Relaxed structures: FeNiBi2

A uniaxial stress strained FeNiBi2 along [100]. Positive strain is tensile. Indices refer to the conventional cell of the ordered crystal (Cmmm). On the hexagonal axes of the simpler crystal in which Fe and Ni aren't told apart, [100] is of the type <11-20>. The atoms and the rest of the lattice relaxed, so that the only stress is the imposed one.

FeNiBi2 (Cmmm), -2.4% uniaxial strain along [100], spin-polarized, relaxed in PBEsol (VASP):
{"group": "Cmmm", "cell": {"a": 5.264, "b": 9.886, "c": 8.957}, "sites": [["Bi", "2a", 0, 0, 0], ["Bi", "2d", 0, 0, 0.5], ["Bi", "8n", 0, 0.3384, 0.2471], ["Fe", "2b", 0, 0.5, 0], ["Fe", "4f", 0.25, 0.25, 0.5], ["Ni", "2c", 0, 0.5, 0.5], ["Ni", "4e", 0.25, 0.25, 0]]}

FeNiBi2 (Cmmm), -1.2% uniaxial strain along [100], spin-polarized, relaxed in PBEsol (VASP):
{"group": "Cmmm", "cell": {"a": 5.329, "b": 9.832, "c": 8.925}, "sites": [["Bi", "2a", 0, 0, 0], ["Bi", "2d", 0, 0, 0.5], ["Bi", "8n", 0, 0.3374, 0.2472], ["Fe", "2b", 0, 0.5, 0], ["Fe", "4f", 0.25, 0.25, 0.5], ["Ni", "2c", 0, 0.5, 0.5], ["Ni", "4e", 0.25, 0.25, 0]]}

FeNiBi2 (Cmmm), +1.2% uniaxial strain along [100], spin-polarized, relaxed in PBEsol (VASP):
{"group": "Cmmm", "cell": {"a": 5.458, "b": 9.728, "c": 8.867}, "sites": [["Bi", "2a", 0, 0, 0], ["Bi", "2d", 0, 0, 0.5], ["Bi", "8n", 0, 0.3356, 0.2475], ["Fe", "2b", 0, 0.5, 0], ["Fe", "4f", 0.25, 0.25, 0.5], ["Ni", "2c", 0, 0.5, 0.5], ["Ni", "4e", 0.25, 0.25, 0]]}

FeNiBi2 (Cmmm), +2.4% uniaxial strain along [100], spin-polarized, relaxed in PBEsol (VASP):
{"group": "Cmmm", "cell": {"a": 5.523, "b": 9.677, "c": 8.84}, "sites": [["Bi", "2a", 0, 0, 0], ["Bi", "2d", 0, 0, 0.5], ["Bi", "8n", 0, 0.3346, 0.2476], ["Fe", "2b", 0, 0.5, 0], ["Fe", "4f", 0.25, 0.25, 0.5], ["Ni", "2c", 0, 0.5, 0.5], ["Ni", "4e", 0.25, 0.25, 0]]}

FeNiBi2 (Cmmm), +2.4% uniaxial strain along [100], other dimensions held, spin-polarized, relaxed in PBEsol (VASP):
{"group": "Cmmm", "cell": {"a": 5.523, "b": 9.779, "c": 8.895}, "sites": [["Bi", "2a", 0, 0, 0], ["Bi", "2d", 0, 0, 0.5], ["Bi", "8n", 0, 0.3352, 0.2474], ["Fe", "2b", 0, 0.5, 0], ["Fe", "4f", 0.25, 0.25, 0.5], ["Ni", "2c", 0, 0.5, 0.5], ["Ni", "4e", 0.25, 0.25, 0]]}
